Computed properties of Y3Sc3Ga2N8 (R3m)

This crystal was modelled from Y3Sc3Al2N8 (R3m; itself made from ScN by substitution) by replacing Al by Ga.

HSE06: hybrid DFT (our DFT code), gave the structure
r2SCAN: meta-GGA DFT (our DFT code), relaxed for itself
HISS+SOC: hybrid DFT (our DFT code), relaxed for itself

Computing times, on virtual CPUs of a shared AMD EPYC server
Method | k-points | One run
HSE06 (our DFT code) | 11×11×11 | 2.4 min on 16 CPUs
r2SCAN (our DFT code) | 12×12×12 | 3.9 min on 2 CPUs
r2SCAN (our DFT code, second run) | 12×12×12 | 2.2 min on 2 CPUs
HISS+SOC (our DFT code) | 5×5×5 | 3.8 min on 16 CPUs
One run is the wall time to compute the 16-atom cell from scratch, at fixed geometry with those k-points, plus any analysis of its bands, orbitals and charges, which differs between methods. Semilocal runs correct the energies, forces and stresses of HISS+SOC (our DFT code) for a coarse k-mesh, and a single run's time leaves them out.

HISS is a doubly range-separated hybrid on PBE, with exact exchange only at middle range.

The crystal is trigonal (R3m). Its primitive cell in fractional coordinates:
a, b, c = 3.255, 3.255, 20.957 Å; α, β, γ = 90°, 94.45°, 120°
N 0.3666 0.6833 0.0499
N 0.1256 0.0628 0.1885
N 0.8847 0.4423 0.327
N 0.6322 0.8161 0.4483
N 0.3732 0.1866 0.5598
N 0.1294 0.5647 0.6942
N 0.8704 0.9352 0.8056
N 0.6179 0.309 0.9269
Ga 0.0028 0.5014 0.5042
Ga 0.4998 0.2499 0.7497
Sc 0.9922 0.9961 0.9882
Sc 0.2592 0.1296 0.3888
Sc 0.2435 0.6217 0.8652
Y 0.746 0.373 0.119
Y 0.5052 0.7526 0.2578
Y 0.7513 0.8756 0.6269

Y has 6 N at 2.34 to 2.37 Å; Sc has 6 N at 2.25 to 2.28 Å; Ga has 6 N at 2.21 Å.

At 0 K, PBEsol in our DFT code finds no imaginary vibration at the zone centre.

Property | HSE06 | r2SCAN | HISS+SOC
Band gap (eV) | 1.31 | 0.76 | 1.82
Formation energy (eV/atom) | −1.401 | −1.515 | n/a
Volume per atom (Å³) | 11.97 | 12.07 | 11.86
Harmonic-mean electron mass (m_e) | n/a | 0.371 | 0.412
Harmonic-mean hole mass (m_e) | n/a | 0.62 | 0.58

In HSE06 the gap is indirect. Local-orbital LDA in the program CP2K disagrees on the band gap, giving 0.28 eV.